Relaxed structures: Sc3In5

One point defect at a time was put into Sc3In5: In vacancy (site 1 of 3); Sc-on-In antisite (site 3 of 3). The perfect cell has 32 atoms. Its lattice was held, and the atoms relaxed.

A neutral In vacancy (site 1 of 3) in Sc3In5 (Cmmm), 32-atom cell, relaxed in r2SCAN:
{"group": "Fmmm", "cell": {"a": 9.017, "b": 17.791, "c": 17.964}, "sites": [["In", "4b", 0, 0, 0.5], ["In", "8c", 0, 0.25, 0.25], ["In", "16k", 0.25, 0.1167, 0.25], ["In", "16m", 0, 0.1202, 0.1197], ["In", "16m", 0, 0.1255, 0.3751], ["In", "16o", 0.2474, 0.1316, 0], ["Sc", "8h", 0, 0.2493, 0], ["Sc", "8i", 0, 0, 0.2463], ["Sc", "16j", 0.25, 0.25, 0.1336], ["Sc", "16n", 0.2477, 0, 0.3846]]}

A neutral In vacancy (site 1 of 3) in Sc3In5 (Cmmm), 32-atom cell, relaxed in PBEsol:
{"group": "Fmmm", "cell": {"a": 8.921, "b": 17.612, "c": 17.804}, "sites": [["In", "4a", 0, 0, 0], ["In", "8c", 0, 0.25, 0.25], ["In", "16k", 0.25, 0.1168, 0.25], ["In", "16m", 0, 0.1201, 0.3801], ["In", "16m", 0, 0.1254, 0.1249], ["In", "16o", 0.2477, 0.1316, 0.5], ["Sc", "8h", 0, 0.2491, 0.5], ["Sc", "8i", 0, 0, 0.2533], ["Sc", "16j", 0.25, 0.25, 0.1333], ["Sc", "16n", 0.2478, 0, 0.1157]]}

A neutral In vacancy (site 1 of 3) in Sc3In5 (Cmmm), 32-atom cell, relaxed in r2SCAN+SOC:
{"group": "Fmmm", "cell": {"a": 9.013, "b": 17.787, "c": 17.957}, "sites": [["In", "4a", 0, 0, 0], ["In", "8c", 0, 0.25, 0.25], ["In", "16k", 0.25, 0.1167, 0.25], ["In", "16m", 0, 0.1202, 0.3803], ["In", "16m", 0, 0.1255, 0.1249], ["In", "16o", 0.2474, 0.1317, 0.5], ["Sc", "8h", 0, 0.2493, 0.5], ["Sc", "8i", 0, 0, 0.2537], ["Sc", "16j", 0.25, 0.25, 0.1337], ["Sc", "16n", 0.2477, 0, 0.1154]]}

A neutral Sc-on-In antisite (site 3 of 3) in Sc3In5 (Cmmm), 32-atom cell, relaxed in r2SCAN:
{"group": "Fmm2", "cell": {"a": 9.017, "b": 17.964, "c": 17.791}, "sites": [["In", "4a", 0, 0, 0.1341], ["In", "4a", 0, 0, 0.3674], ["In", "4a", 0, 0, 0.6384], ["In", "8b", 0.25, 0.25, 0.2505], ["In", "8c", 0, 0.2469, 0.3842], ["In", "8c", 0, 0.2498, 0.6168], ["In", "8d", 0.243, 0, 0.9963], ["In", "16e", 0.2411, 0.1231, 0.8743], ["In", "16e", 0.2496, 0.1241, 0.124], ["Sc", "4a", 0, 0, 0.8692], ["Sc", "8b", 0.25, 0.25, 0.001], ["Sc", "8c", 0, 0.1136, 0.5014], ["Sc", "8c", 0, 0.1199, 0.0017], ["Sc", "8c", 0, 0.135, 0.2493], ["Sc", "8c", 0, 0.1363, 0.7476], ["Sc", "8d", 0.248, 0, 0.2503]]}

A neutral Sc-on-In antisite (site 3 of 3) in Sc3In5 (Cmmm), 32-atom cell, relaxed in PBEsol:
{"group": "Fmm2", "cell": {"a": 8.921, "b": 17.804, "c": 17.612}, "sites": [["In", "4a", 0, 0, 0.1326], ["In", "4a", 0, 0, 0.366], ["In", "4a", 0, 0, 0.8629], ["In", "8b", 0.25, 0.25, 0.2493], ["In", "8c", 0, 0.2467, 0.1162], ["In", "8c", 0, 0.2498, 0.8831], ["In", "8d", 0.2436, 0, 0.5031], ["In", "16e", 0.2416, 0.1231, 0.6257], ["In", "16e", 0.2496, 0.1243, 0.3759], ["Sc", "4a", 0, 0, 0.6305], ["Sc", "8b", 0.25, 0.25, 0.4991], ["Sc", "8c", 0, 0.1144, 0.9989], ["Sc", "8c", 0, 0.1202, 0.4986], ["Sc", "8c", 0, 0.1343, 0.2507], ["Sc", "8c", 0, 0.1357, 0.7522], ["Sc", "8d", 0.2492, 0, 0.2498]]}

A neutral Sc-on-In antisite (site 3 of 3) in Sc3In5 (Cmmm), 32-atom cell, relaxed in r2SCAN+SOC:
{"group": "Fmm2", "cell": {"a": 9.013, "b": 17.957, "c": 17.787}, "sites": [["In", "4a", 0, 0, 0.1326], ["In", "4a", 0, 0, 0.3659], ["In", "4a", 0, 0, 0.8616], ["In", "8b", 0.25, 0.25, 0.2495], ["In", "8c", 0, 0.2469, 0.1158], ["In", "8c", 0, 0.2498, 0.8832], ["In", "8d", 0.243, 0, 0.5037], ["In", "16e", 0.2411, 0.123, 0.6257], ["In", "16e", 0.2496, 0.1241, 0.376], ["Sc", "4a", 0, 0, 0.6308], ["Sc", "8b", 0.25, 0.25, 0.4991], ["Sc", "8c", 0, 0.1136, 0.9986], ["Sc", "8c", 0, 0.1199, 0.4983], ["Sc", "8c", 0, 0.135, 0.2507], ["Sc", "8c", 0, 0.1364, 0.7524], ["Sc", "8d", 0.2479, 0, 0.2498]]}
